Relaxed structures: IrGa4Al

The amount of Ag in IrGa4Al was varied, by putting it in place of one Ir atom in cells of 48 and 24 atoms. In each cell the atoms and the lattice relaxed.

IrGa4Al (I4/mcm), relaxed in r2SCAN+SOC:
{"group": "I4/mcm", "cell": {"a": 6.438, "c": 9.602}, "sites": [["Al", "4c", 0, 0, 0], ["Ga", "16l", 0.1499, 0.3502, 0.3585], ["Ir", "4a", 0, 0, 0.25]]}

Ag substituting for Ir in IrGa4Al (I4/mcm), 12.5% Ag, relaxed in r2SCAN:
{"group": "I422", "cell": {"a": 9.103, "c": 19.37}, "sites": [["Ag", "2b", 0, 0, 0.5], ["Al", "4e", 0, 0, 0.1247], ["Al", "4e", 0, 0, 0.3735], ["Al", "8f", 0, 0.5, 0.1256], ["Ga", "16k", 0.0995, 0.2499, 0.9453], ["Ga", "16k", 0.1006, 0.2498, 0.3025], ["Ga", "16k", 0.1026, 0.2504, 0.8043], ["Ga", "16k", 0.1067, 0.2576, 0.4431], ["Ir", "2a", 0, 0, 0], ["Ir", "4c", 0, 0.5, 0], ["Ir", "4d", 0, 0.5, 0.25], ["Ir", "4e", 0, 0, 0.2491]]}

Ag substituting for Ir in IrGa4Al (I4/mcm), 12.5% Ag, relaxed in PBEsol:
{"group": "I422", "cell": {"a": 9.017, "c": 19.52}, "sites": [["Ag", "2b", 0, 0, 0.5], ["Al", "4e", 0, 0, 0.1247], ["Al", "4e", 0, 0, 0.3734], ["Al", "8f", 0, 0.5, 0.1256], ["Ga", "16k", 0.0991, 0.2501, 0.9449], ["Ga", "16k", 0.1009, 0.2498, 0.303], ["Ga", "16k", 0.1028, 0.2504, 0.8049], ["Ga", "16k", 0.1071, 0.2571, 0.4427], ["Ir", "2a", 0, 0, 0], ["Ir", "4c", 0, 0.5, 0], ["Ir", "4d", 0, 0.5, 0.25], ["Ir", "4e", 0, 0, 0.249]]}

Ag substituting for Ir in IrGa4Al (I4/mcm), 12.5% Ag, relaxed in HSE06:
{"group": "I422", "cell": {"a": 9.15, "c": 19.304}, "sites": [["Ag", "2b", 0, 0, 0.5], ["Al", "4e", 0, 0, 0.1249], ["Al", "4e", 0, 0, 0.3735], ["Al", "8f", 0, 0.5, 0.1256], ["Ga", "16k", 0.0972, 0.2497, 0.9453], ["Ga", "16k", 0.0986, 0.2498, 0.3024], ["Ga", "16k", 0.1009, 0.2504, 0.8042], ["Ga", "16k", 0.1053, 0.2582, 0.4435], ["Ir", "2a", 0, 0, 0], ["Ir", "4c", 0, 0.5, 0], ["Ir", "4d", 0, 0.5, 0.25], ["Ir", "4e", 0, 0, 0.2493]]}

Ag substituting for Ir in IrGa4Al (I4/mcm), 25% Ag, relaxed in r2SCAN (doubtful: the k-mesh, or the interpolation on it, may be too coarse):
{"group": "P422", "cell": {"a": 6.405, "c": 9.847}, "sites": [["Ag", "1b", 0, 0, 0.5], ["Al", "2g", 0, 0, 0.2467], ["Al", "2h", 0.5, 0.5, 0.2471], ["Ga", "8p", 0.1476, 0.3533, 0.894], ["Ga", "8p", 0.1526, 0.363, 0.6153], ["Ir", "1a", 0, 0, 0], ["Ir", "1c", 0.5, 0.5, 0], ["Ir", "1d", 0.5, 0.5, 0.5]]}

Ag substituting for Ir in IrGa4Al (I4/mcm), 25% Ag, relaxed in PBEsol (doubtful: the k-mesh, or the interpolation on it, may be too coarse):
{"group": "P422", "cell": {"a": 6.356, "c": 9.885}, "sites": [["Ag", "1b", 0, 0, 0.5], ["Al", "2g", 0, 0, 0.2469], ["Al", "2h", 0.5, 0.5, 0.2471], ["Ga", "8p", 0.1481, 0.3528, 0.8927], ["Ga", "8p", 0.1528, 0.3619, 0.6157], ["Ir", "1a", 0, 0, 0], ["Ir", "1c", 0.5, 0.5, 0], ["Ir", "1d", 0.5, 0.5, 0.5]]}

Ag substituting for Ir in IrGa4Al (I4/mcm), 25% Ag, relaxed in r2SCAN+SOC (doubtful: the k-mesh, or the interpolation on it, may be too coarse):
{"group": "P422", "cell": {"a": 6.403, "c": 9.849}, "sites": [["Ag", "1b", 0, 0, 0.5], ["Al", "2g", 0, 0, 0.2467], ["Al", "2h", 0.5, 0.5, 0.2471], ["Ga", "8p", 0.1475, 0.3534, 0.894], ["Ga", "8p", 0.1526, 0.3629, 0.6152], ["Ir", "1a", 0, 0, 0], ["Ir", "1c", 0.5, 0.5, 0], ["Ir", "1d", 0.5, 0.5, 0.5]]}

Ag substituting for Ir in IrGa4Al (I4/mcm), 25% Ag, relaxed in HSE06 (doubtful: the k-mesh, or the interpolation on it, may be too coarse):
{"group": "P422", "cell": {"a": 6.428, "c": 9.849}, "sites": [["Ag", "1b", 0, 0, 0.5], ["Al", "2g", 0, 0, 0.2462], ["Al", "2h", 0.5, 0.5, 0.2467], ["Ga", "8p", 0.1489, 0.3522, 0.8942], ["Ga", "8p", 0.1546, 0.362, 0.615], ["Ir", "1a", 0, 0, 0], ["Ir", "1c", 0.5, 0.5, 0], ["Ir", "1d", 0.5, 0.5, 0.5]]}
